Relaxed structures: Sc3FeC4

Films of Sc3FeC4 with (100) faces were cut to different thicknesses. Each has the bulk's composition, and bare surfaces. The in-plane lattice was held at the bulk's, and all atoms relaxed.

Sc3FeC4 (Immm), spin-polarized, relaxed in r2SCAN+rVV10:
{"group": "Immm", "cell": {"a": 3.421, "b": 4.371, "c": 11.885}, "sites": [["C", "8l", 0, 0.3329, 0.3763], ["Fe", "2c", 0, 0, 0.5], ["Sc", "2a", 0, 0, 0], ["Sc", "4j", 0, 0.5, 0.1888]]}

The (100) surface of Sc3FeC4 (Immm), 5.0 Å film, spin-polarized, relaxed in r2SCAN:
24
Lattice="11.9021 0 0 0 4.3792 0 0 0 16.3629" pbc="T T F"
Sc 3.64 0 6.489
Sc 8.262 0 6.489
C 1.461 0.671 6.539
C 10.441 0.671 6.539
Fe 0 2.19 6.519
C 1.461 3.708 6.539
C 10.441 3.708 6.539
Sc 5.951 2.19 6.606
Sc 0 0 8.181
Fe 5.951 0 8.181
C 4.455 1.435 8.181
C 7.447 1.435 8.181
Sc 2.26 2.19 8.181
Sc 9.643 2.19 8.181
C 4.455 2.944 8.181
C 7.447 2.944 8.181
C 1.461 0.671 9.824
C 10.441 0.671 9.824
Fe 0 2.19 9.844
Sc 5.951 2.19 9.757
C 1.461 3.708 9.824
C 10.441 3.708 9.824
Sc 3.64 0 9.874
Sc 8.262 0 9.874

The (100) surface of Sc3FeC4 (Immm), 5.0 Å film, spin-polarized, relaxed in PBEsol:
24
Lattice="11.9463 0 0 0 4.3002 0 0 0 16.3629" pbc="T T F"
Sc 3.618 0 6.536
Sc 8.328 0 6.536
C 1.439 0.677 6.552
C 10.508 0.677 6.552
Fe 0 2.15 6.592
Sc 5.973 2.15 6.607
C 1.439 3.623 6.552
C 10.508 3.623 6.552
Sc 0 0 8.181
Fe 5.973 0 8.181
C 4.49 1.404 8.181
C 7.457 1.404 8.181
Sc 2.247 2.15 8.181
Sc 9.699 2.15 8.181
C 4.49 2.896 8.181
C 7.457 2.896 8.181
Sc 3.618 0 9.827
Sc 8.328 0 9.827
C 1.439 0.677 9.811
C 10.508 0.677 9.811
Fe 0 2.15 9.771
Sc 5.973 2.15 9.755
C 1.439 3.623 9.811
C 10.508 3.623 9.811
